Relaxed structures: Ti5Si

In Ti5Si, one Ti atom in 30 (site 1 of 3) was replaced by Mn or Mo. All runs used one cell of 36 atoms, in which the atoms and the lattice relaxed.

Ti5Si (Cmmm), relaxed in HISS:
{"group": "Cmmm", "cell": {"a": 3.911, "b": 12.944, "c": 3.781}, "sites": [["Si", "2c", 0, 0.5, 0.5], ["Ti", "2a", 0, 0, 0], ["Ti", "4i", 0, 0.3435, 0], ["Ti", "4j", 0, 0.17, 0.5]]}

Mn substituting for Ti (site 1 of 3) in Ti5Si (Cmmm), 1 in 30, relaxed in r2SCAN:
{"group": "Cmmm", "cell": {"a": 11.86, "b": 12.059, "c": 7.986}, "sites": [["Mn", "2a", 0, 0, 0], ["Si", "4l", 0, 0.5, 0.252], ["Si", "8n", 0, 0.1727, 0.2506], ["Ti", "2d", 0, 0, 0.5], ["Ti", "4g", 0.1725, 0.5, 0], ["Ti", "4h", 0.1797, 0.5, 0.5], ["Ti", "4i", 0, 0.3493, 0], ["Ti", "4j", 0, 0.3458, 0.5], ["Ti", "8o", 0.145, 0, 0.2395], ["Ti", "8p", 0.1555, 0.1703, 0], ["Ti", "8q", 0.1578, 0.1703, 0.5], ["Ti", "16r", 0.162, 0.3361, 0.2496]]}

Mn substituting for Ti (site 1 of 3) in Ti5Si (Cmmm), 1 in 30, relaxed in PBEsol:
{"group": "Cmmm", "cell": {"a": 11.722, "b": 11.981, "c": 7.897}, "sites": [["Mn", "2a", 0, 0, 0], ["Si", "4l", 0, 0.5, 0.2522], ["Si", "8n", 0, 0.1713, 0.25], ["Ti", "2d", 0, 0, 0.5], ["Ti", "4g", 0.1683, 0.5, 0], ["Ti", "4h", 0.1762, 0.5, 0.5], ["Ti", "4i", 0, 0.3471, 0], ["Ti", "4j", 0, 0.3443, 0.5], ["Ti", "8o", 0.1457, 0, 0.2383], ["Ti", "8p", 0.1564, 0.1693, 0], ["Ti", "8q", 0.1583, 0.1687, 0.5], ["Ti", "16r", 0.1606, 0.335, 0.2498]]}

Mn substituting for Ti (site 1 of 3) in Ti5Si (Cmmm), 1 in 30, relaxed in HSE06:
{"group": "Cmmm", "cell": {"a": 11.874, "b": 12.063, "c": 7.978}, "sites": [["Mn", "2a", 0, 0, 0], ["Si", "4l", 0, 0.5, 0.2508], ["Si", "8o", 0.1773, 0, 0.2503], ["Ti", "2d", 0, 0, 0.5], ["Ti", "4g", 0.1464, 0.5, 0], ["Ti", "4h", 0.1505, 0.5, 0.5], ["Ti", "4i", 0, 0.3146, 0], ["Ti", "4j", 0, 0.311, 0.5], ["Ti", "8n", 0, 0.1463, 0.2427], ["Ti", "8p", 0.1749, 0.153, 0], ["Ti", "8q", 0.1748, 0.1562, 0.5], ["Ti", "16r", 0.1599, 0.3337, 0.2489]]}

Mn substituting for Ti (site 1 of 3) in Ti5Si (Cmmm), 1 in 30, relaxed in HISS:
{"group": "Cmmm", "cell": {"a": 11.857, "b": 12.074, "c": 7.965}, "sites": [["Mn", "2a", 0, 0, 0], ["Si", "4l", 0, 0.5, 0.2505], ["Si", "8o", 0.1793, 0, 0.2509], ["Ti", "2d", 0, 0, 0.5], ["Ti", "4g", 0.1455, 0.5, 0], ["Ti", "4h", 0.1483, 0.5, 0.5], ["Ti", "4i", 0, 0.3115, 0], ["Ti", "4j", 0, 0.3086, 0.5], ["Ti", "8n", 0, 0.1467, 0.2449], ["Ti", "8p", 0.1765, 0.1531, 0], ["Ti", "8q", 0.1768, 0.1568, 0.5], ["Ti", "16r", 0.1591, 0.3316, 0.2483]]}

Mo substituting for Ti (site 1 of 3) in Ti5Si (Cmmm), 1 in 30, relaxed in r2SCAN:
{"group": "Cmmm", "cell": {"a": 11.943, "b": 12.072, "c": 8.0}, "sites": [["Mo", "2a", 0, 0, 0], ["Si", "4l", 0, 0.5, 0.251], ["Si", "8o", 0.1724, 0, 0.2505], ["Ti", "2d", 0, 0, 0.5], ["Ti", "4g", 0.1517, 0.5, 0], ["Ti", "4h", 0.1551, 0.5, 0.5], ["Ti", "4i", 0, 0.3237, 0], ["Ti", "4j", 0, 0.3217, 0.5], ["Ti", "8n", 0, 0.1505, 0.2487], ["Ti", "8p", 0.172, 0.1559, 0], ["Ti", "8q", 0.1719, 0.1574, 0.5], ["Ti", "16r", 0.1632, 0.3383, 0.2492]]}

Mo substituting for Ti (site 1 of 3) in Ti5Si (Cmmm), 1 in 30, relaxed in PBEsol:
{"group": "Cmmm", "cell": {"a": 11.775, "b": 11.939, "c": 7.962}, "sites": [["Mo", "2a", 0, 0, 0], ["Si", "4l", 0, 0.5, 0.2509], ["Si", "8n", 0, 0.1704, 0.2503], ["Ti", "2d", 0, 0, 0.5], ["Ti", "4g", 0.1712, 0.5, 0], ["Ti", "4h", 0.1729, 0.5, 0.5], ["Ti", "4i", 0, 0.3464, 0], ["Ti", "4j", 0, 0.3428, 0.5], ["Ti", "8o", 0.1511, 0, 0.249], ["Ti", "8p", 0.1574, 0.1701, 0], ["Ti", "8q", 0.1588, 0.17, 0.5], ["Ti", "16r", 0.1602, 0.3346, 0.2492]]}

Mo substituting for Ti (site 1 of 3) in Ti5Si (Cmmm), 1 in 30, relaxed in HSE06:
{"group": "Cmmm", "cell": {"a": 11.815, "b": 12.303, "c": 7.921}, "sites": [["Mo", "2a", 0, 0, 0], ["Si", "4l", 0, 0.5, 0.2504], ["Si", "8o", 0.176, 0, 0.2503], ["Ti", "2d", 0, 0, 0.5], ["Ti", "4g", 0.1511, 0.5, 0], ["Ti", "4h", 0.1522, 0.5, 0.5], ["Ti", "4i", 0, 0.317, 0], ["Ti", "4j", 0, 0.3168, 0.5], ["Ti", "8n", 0, 0.1522, 0.25], ["Ti", "8p", 0.1746, 0.1547, 0], ["Ti", "8q", 0.1738, 0.1556, 0.5], ["Ti", "16r", 0.161, 0.3337, 0.2487]]}

Mo substituting for Ti (site 1 of 3) in Ti5Si (Cmmm), 1 in 30, relaxed in HISS:
{"group": "Cmmm", "cell": {"a": 11.813, "b": 12.242, "c": 7.933}, "sites": [["Mo", "2a", 0, 0, 0], ["Si", "4l", 0, 0.5, 0.2505], ["Si", "8o", 0.1771, 0, 0.2504], ["Ti", "2d", 0, 0, 0.5], ["Ti", "4g", 0.1497, 0.5, 0], ["Ti", "4h", 0.1505, 0.5, 0.5], ["Ti", "4i", 0, 0.3127, 0], ["Ti", "4j", 0, 0.3131, 0.5], ["Ti", "8n", 0, 0.151, 0.2503], ["Ti", "8p", 0.1759, 0.1552, 0], ["Ti", "8q", 0.1755, 0.1562, 0.5], ["Ti", "16r", 0.1603, 0.3332, 0.2486]]}
